Relaxed structures: SnO2

In SnO2, one Sn atom in 8 was replaced by Sc or Lu. All runs used one cell of 24 atoms, in which the atoms and the lattice relaxed.

SnO2 (P42/mnm), relaxed in SOGGA11 (VASP):
{"group": "P4_2/mnm", "cell": {"a": 4.852, "c": 3.174}, "sites": [["O", "4g", 0.1936, 0.1936, 0.5], ["Sn", "2a", 0, 0, 0]]}

SnO2 (P42/mnm), relaxed in r2SCANh (our DFT code):
{"group": "P4_2/mnm", "cell": {"a": 4.743, "c": 3.188}, "sites": [["O", "4g", 0.1942, 0.1942, 0.5], ["Sn", "2a", 0, 0, 0]]}

Sc substituting for Sn in SnO2 (P42/mnm), 1 in 8, relaxed in r2SCAN (our DFT code):
{"group": "Immm", "cell": {"a": 6.74, "b": 6.775, "c": 12.802}, "sites": [["O", "4g", 0, 0.3069, 0], ["O", "4h", 0, 0.3059, 0.5], ["O", "8l", 0, 0.3054, 0.2485], ["O", "8m", 0.1933, 0, 0.3751], ["O", "8m", 0.1976, 0, 0.1276], ["Sc", "2a", 0, 0, 0], ["Sn", "2c", 0, 0, 0.5], ["Sn", "4i", 0, 0, 0.2489], ["Sn", "4j", 0, 0.5, 0.1234], ["Sn", "4j", 0, 0.5, 0.374]]}

Sc substituting for Sn in SnO2 (P42/mnm), 1 in 8, relaxed in PBEsol (our DFT code):
{"group": "Immm", "cell": {"a": 6.748, "b": 6.785, "c": 12.835}, "sites": [["O", "4g", 0, 0.3061, 0], ["O", "4h", 0, 0.3062, 0.5], ["O", "8l", 0, 0.3057, 0.2483], ["O", "8m", 0.1929, 0, 0.375], ["O", "8m", 0.1967, 0, 0.1267], ["Sc", "2a", 0, 0, 0], ["Sn", "2c", 0, 0, 0.5], ["Sn", "4i", 0, 0, 0.2486], ["Sn", "4j", 0, 0.5, 0.1231], ["Sn", "4j", 0, 0.5, 0.3739]]}

Sc substituting for Sn in SnO2 (P42/mnm), 1 in 8, relaxed in SOGGA11 (VASP):
{"group": "Immm", "cell": {"a": 6.861, "b": 6.918, "c": 12.731}, "sites": [["O", "4g", 0, 0.3081, 0], ["O", "4h", 0, 0.307, 0.5], ["O", "8l", 0, 0.306, 0.2481], ["O", "8m", 0.1926, 0, 0.3753], ["O", "8m", 0.1975, 0, 0.1285], ["Sc", "2a", 0, 0, 0], ["Sn", "2c", 0, 0, 0.5], ["Sn", "4i", 0, 0, 0.2491], ["Sn", "4j", 0, 0.5, 0.1232], ["Sn", "4j", 0, 0.5, 0.3734]]}

Sc substituting for Sn in SnO2 (P42/mnm), 1 in 8, relaxed in r2SCAN+D3(BJ)-ATM (our DFT code):
{"group": "Immm", "cell": {"a": 6.727, "b": 6.761, "c": 12.787}, "sites": [["O", "4g", 0, 0.3068, 0], ["O", "4h", 0, 0.3058, 0.5], ["O", "8l", 0, 0.3053, 0.2485], ["O", "8m", 0.1934, 0, 0.3751], ["O", "8m", 0.1976, 0, 0.1275], ["Sc", "2a", 0, 0, 0], ["Sn", "2c", 0, 0, 0.5], ["Sn", "4i", 0, 0, 0.2489], ["Sn", "4j", 0, 0.5, 0.1234], ["Sn", "4j", 0, 0.5, 0.374]]}

Sc substituting for Sn in SnO2 (P42/mnm), 1 in 8, relaxed in HSE06 (VASP):
{"group": "Immm", "cell": {"a": 6.737, "b": 6.774, "c": 12.78}, "sites": [["O", "4g", 0, 0.3077, 0], ["O", "4h", 0, 0.3064, 0.5], ["O", "8l", 0, 0.3057, 0.2485], ["O", "8m", 0.193, 0, 0.3751], ["O", "8m", 0.1977, 0, 0.1279], ["Sc", "2a", 0, 0, 0], ["Sn", "2c", 0, 0, 0.5], ["Sn", "4i", 0, 0, 0.2492], ["Sn", "4j", 0, 0.5, 0.1235], ["Sn", "4j", 0, 0.5, 0.3739]]}

Lu substituting for Sn in SnO2 (P42/mnm), 1 in 8, spin-polarized, relaxed in r2SCAN (our DFT code):
{"group": "Immm", "cell": {"a": 6.761, "b": 6.806, "c": 12.911}, "sites": [["Lu", "2a", 0, 0, 0], ["O", "4g", 0, 0.3137, 0], ["O", "4h", 0, 0.3074, 0.5], ["O", "8l", 0, 0.3051, 0.2482], ["O", "8m", 0.1931, 0, 0.376], ["O", "8m", 0.2004, 0, 0.1327], ["Sn", "2c", 0, 0, 0.5], ["Sn", "4i", 0, 0, 0.2516], ["Sn", "4j", 0, 0.5, 0.1248], ["Sn", "4j", 0, 0.5, 0.3731]]}

Lu substituting for Sn in SnO2 (P42/mnm), 1 in 8, spin-polarized, relaxed in PBEsol (our DFT code):
{"group": "Immm", "cell": {"a": 6.77, "b": 6.817, "c": 12.947}, "sites": [["Lu", "2a", 0, 0, 0], ["O", "4g", 0, 0.3132, 0], ["O", "4h", 0, 0.3077, 0.5], ["O", "8l", 0, 0.3054, 0.248], ["O", "8m", 0.1928, 0, 0.3759], ["O", "8m", 0.1997, 0, 0.132], ["Sn", "2c", 0, 0, 0.5], ["Sn", "4i", 0, 0, 0.2513], ["Sn", "4j", 0, 0.5, 0.1246], ["Sn", "4j", 0, 0.5, 0.373]]}

Lu substituting for Sn in SnO2 (P42/mnm), 1 in 8, spin-polarized, relaxed in SOGGA11 (VASP):
{"group": "Immm", "cell": {"a": 6.899, "b": 6.972, "c": 12.828}, "sites": [["Lu", "2a", 0, 0, 0], ["O", "4g", 0, 0.3146, 0], ["O", "4h", 0, 0.3091, 0.5], ["O", "8l", 0, 0.3058, 0.2474], ["O", "8m", 0.1921, 0, 0.3764], ["O", "8m", 0.2014, 0, 0.1346], ["Sn", "2c", 0, 0, 0.5], ["Sn", "4i", 0, 0, 0.252], ["Sn", "4j", 0, 0.5, 0.124], ["Sn", "4j", 0, 0.5, 0.3722]]}

Lu substituting for Sn in SnO2 (P42/mnm), 1 in 8, spin-polarized, relaxed in r2SCAN+D3(BJ)-ATM (our DFT code):
{"group": "Immm", "cell": {"a": 6.747, "b": 6.792, "c": 12.897}, "sites": [["Lu", "2a", 0, 0, 0], ["O", "4g", 0, 0.3136, 0], ["O", "4h", 0, 0.3073, 0.5], ["O", "8l", 0, 0.305, 0.2482], ["O", "8m", 0.1933, 0, 0.376], ["O", "8m", 0.2004, 0, 0.1327], ["Sn", "2c", 0, 0, 0.5], ["Sn", "4i", 0, 0, 0.2516], ["Sn", "4j", 0, 0.5, 0.1248], ["Sn", "4j", 0, 0.5, 0.3732]]}

Lu substituting for Sn in SnO2 (P42/mnm), 1 in 8, spin-polarized, relaxed in HSE06 (VASP):
{"group": "Immm", "cell": {"a": 6.753, "b": 6.809, "c": 12.92}, "sites": [["Lu", "2a", 0, 0, 0], ["O", "4g", 0, 0.3167, 0], ["O", "4h", 0, 0.3078, 0.5], ["O", "8l", 0, 0.3051, 0.2485], ["O", "8m", 0.193, 0, 0.3762], ["O", "8m", 0.2009, 0, 0.1338], ["Sn", "2c", 0, 0, 0.5], ["Sn", "4i", 0, 0, 0.2518], ["Sn", "4j", 0, 0.5, 0.1263], ["Sn", "4j", 0, 0.5, 0.3732]]}
